Relaxed structures: Cd5ZnSSe5

A uniaxial stress strained Cd5ZnSSe5 along [010]. Positive strain is tensile. Indices refer to the conventional cell of the ordered crystal (Cm). The atoms and the rest of the lattice relaxed, so that the only stress is the imposed one.

Cd5ZnSSe5 (Cm), relaxed in r2SCAN (VASP):
{"group": "Cm", "cell": {"a": 22.134, "b": 4.244, "c": 7.372, "beta": 109.35}, "sites": [["Cd", "2a", 0.0011, 0.5, 0.4991], ["Cd", "2a", 0.0043, 0, 0.0059], ["Cd", "2a", 0.1696, 0, 0.8376], ["Cd", "2a", 0.3288, 0.5, 0.1561], ["Cd", "2a", 0.3303, 0, 0.6687], ["S", "2a", 0.2915, 0, 0.9578], ["Se", "2a", 0.1281, 0.5, 0.6131], ["Se", "2a", 0.1314, 0, 0.1468], ["Se", "2a", 0.2847, 0.5, 0.4504], ["Se", "2a", 0.4555, 0.5, 0.2873], ["Se", "2a", 0.4577, 0, 0.7915], ["Zn", "2a", 0.1672, 0.5, 0.3357]]}

Cd5ZnSSe5 (Cm), -1.2% uniaxial strain along [010], relaxed in r2SCAN (VASP):
{"group": "Cm", "cell": {"a": 22.142, "b": 4.193, "c": 7.414, "beta": 108.98}, "sites": [["Cd", "2a", 0.1695, 0.5, 0.3302], ["Cd", "2a", 0.1709, 0, 0.8423], ["Cd", "2a", 0.3302, 0.5, 0.1619], ["Cd", "2a", 0.4956, 0.5, 0.9928], ["Cd", "2a", 0.4985, 0, 0.4993], ["S", "2a", 0.2087, 0.5, 0.0431], ["Se", "2a", 0.0425, 0.5, 0.2093], ["Se", "2a", 0.0447, 0, 0.7133], ["Se", "2a", 0.2156, 0, 0.5505], ["Se", "2a", 0.3689, 0.5, 0.8547], ["Se", "2a", 0.372, 0, 0.3882], ["Zn", "2a", 0.3328, 0, 0.6646]]}

Cd5ZnSSe5 (Cm), -1.2% uniaxial strain along [010], relaxed in PBE (VASP):
{"group": "Cm", "cell": {"a": 22.367, "b": 4.24, "c": 7.488, "beta": 109.04}, "sites": [["Cd", "2a", 0.1698, 0.5, 0.3298], ["Cd", "2a", 0.1707, 0, 0.8423], ["Cd", "2a", 0.3299, 0.5, 0.1624], ["Cd", "2a", 0.4959, 0.5, 0.9933], ["Cd", "2a", 0.4987, 0, 0.499], ["S", "2a", 0.2085, 0.5, 0.0424], ["Se", "2a", 0.0426, 0.5, 0.2091], ["Se", "2a", 0.0445, 0, 0.7128], ["Se", "2a", 0.2153, 0, 0.5501], ["Se", "2a", 0.3691, 0.5, 0.8559], ["Se", "2a", 0.3721, 0, 0.3877], ["Zn", "2a", 0.3329, 0, 0.6651]]}

Cd5ZnSSe5 (Cm), +1.2% uniaxial strain along [010], relaxed in r2SCAN (VASP):
{"group": "Cm", "cell": {"a": 22.033, "b": 4.295, "c": 7.33, "beta": 109.04}, "sites": [["Cd", "2a", 0.0009, 0.5, 0.504], ["Cd", "2a", 0.0041, 0, 0.0035], ["Cd", "2a", 0.1694, 0, 0.5019], ["Cd", "2a", 0.3286, 0.5, 0.5023], ["Cd", "2a", 0.3301, 0, 0.9924], ["S", "2a", 0.2917, 0, 0.6244], ["Se", "2a", 0.1282, 0.5, 0.6423], ["Se", "2a", 0.1315, 0, 0.1152], ["Se", "2a", 0.2849, 0.5, 0.1185], ["Se", "2a", 0.4557, 0.5, 0.6232], ["Se", "2a", 0.4579, 0, 0.1234], ["Zn", "2a", 0.167, 0.5, 0.9988]]}

Cd5ZnSSe5 (Cm), +1.2% uniaxial strain along [010], relaxed in PBE (VASP):
{"group": "Cm", "cell": {"a": 22.255, "b": 4.343, "c": 7.408, "beta": 109.06}, "sites": [["Cd", "2a", 0.0007, 0.5, 0.5031], ["Cd", "2a", 0.0038, 0, 0.0034], ["Cd", "2a", 0.1697, 0, 0.5029], ["Cd", "2a", 0.3289, 0.5, 0.5027], ["Cd", "2a", 0.3298, 0, 0.9916], ["S", "2a", 0.2919, 0, 0.6242], ["Se", "2a", 0.1282, 0.5, 0.6418], ["Se", "2a", 0.1313, 0, 0.1162], ["Se", "2a", 0.2851, 0.5, 0.1188], ["Se", "2a", 0.456, 0.5, 0.6233], ["Se", "2a", 0.4577, 0, 0.123], ["Zn", "2a", 0.1669, 0.5, 0.9991]]}

Cd5ZnSSe5 (Cm), +2.4% uniaxial strain along [010], relaxed in r2SCAN (VASP):
{"group": "Cm", "cell": {"a": 21.901, "b": 4.346, "c": 7.286, "beta": 108.5}, "sites": [["Cd", "2a", 0.0007, 0.5, 0.5045], ["Cd", "2a", 0.0038, 0, 0.0041], ["Cd", "2a", 0.1693, 0, 0.5026], ["Cd", "2a", 0.3285, 0.5, 0.503], ["Cd", "2a", 0.3298, 0, 0.9928], ["S", "2a", 0.292, 0, 0.6237], ["Se", "2a", 0.1285, 0.5, 0.6419], ["Se", "2a", 0.1317, 0, 0.1149], ["Se", "2a", 0.285, 0.5, 0.1179], ["Se", "2a", 0.456, 0.5, 0.6226], ["Se", "2a", 0.458, 0, 0.1227], ["Zn", "2a", 0.1668, 0.5, 0.9993]]}

Cd5ZnSSe5 (Cm), +2.4% uniaxial strain along [010], relaxed in PBE (VASP):
{"group": "Cm", "cell": {"a": 22.132, "b": 4.394, "c": 7.367, "beta": 108.57}, "sites": [["Cd", "2a", 0.0004, 0.5, 0.5039], ["Cd", "2a", 0.0037, 0, 0.0043], ["Cd", "2a", 0.1695, 0, 0.5029], ["Cd", "2a", 0.3287, 0.5, 0.5037], ["Cd", "2a", 0.3297, 0, 0.9923], ["S", "2a", 0.292, 0, 0.6238], ["Se", "2a", 0.1283, 0.5, 0.6409], ["Se", "2a", 0.1315, 0, 0.1153], ["Se", "2a", 0.2853, 0.5, 0.1186], ["Se", "2a", 0.4561, 0.5, 0.623], ["Se", "2a", 0.4579, 0, 0.1225], ["Zn", "2a", 0.1669, 0.5, 0.9988]]}

Cd5ZnSSe5 (Cm), +2.4% uniaxial strain along [010], other dimensions held, relaxed in r2SCAN (VASP):
{"group": "Cm", "cell": {"a": 22.134, "b": 4.346, "c": 7.372, "beta": 109.35}, "sites": [["Cd", "2a", 0.0004, 0.5, 0.4965], ["Cd", "2a", 0.0039, 0, 0.0037], ["Cd", "2a", 0.1691, 0, 0.8363], ["Cd", "2a", 0.3284, 0.5, 0.1527], ["Cd", "2a", 0.3299, 0, 0.6662], ["S", "2a", 0.2918, 0, 0.959], ["Se", "2a", 0.1283, 0.5, 0.6157], ["Se", "2a", 0.1317, 0, 0.1492], ["Se", "2a", 0.2853, 0.5, 0.4517], ["Se", "2a", 0.4559, 0.5, 0.2892], ["Se", "2a", 0.4582, 0, 0.7936], ["Zn", "2a", 0.1672, 0.5, 0.3364]]}

Cd5ZnSSe5 (Cm), +2.4% uniaxial strain along [010], other dimensions held, relaxed in PBE (VASP):
{"group": "Cm", "cell": {"a": 22.357, "b": 4.394, "c": 7.448, "beta": 109.38}, "sites": [["Cd", "2a", 0.0003, 0.5, 0.4973], ["Cd", "2a", 0.0036, 0, 0.0033], ["Cd", "2a", 0.1695, 0, 0.836], ["Cd", "2a", 0.3288, 0.5, 0.1534], ["Cd", "2a", 0.3296, 0, 0.6668], ["S", "2a", 0.292, 0, 0.9597], ["Se", "2a", 0.1282, 0.5, 0.6158], ["Se", "2a", 0.1314, 0, 0.1473], ["Se", "2a", 0.2854, 0.5, 0.4518], ["Se", "2a", 0.4562, 0.5, 0.2897], ["Se", "2a", 0.458, 0, 0.7937], ["Zn", "2a", 0.167, 0.5, 0.3353]]}
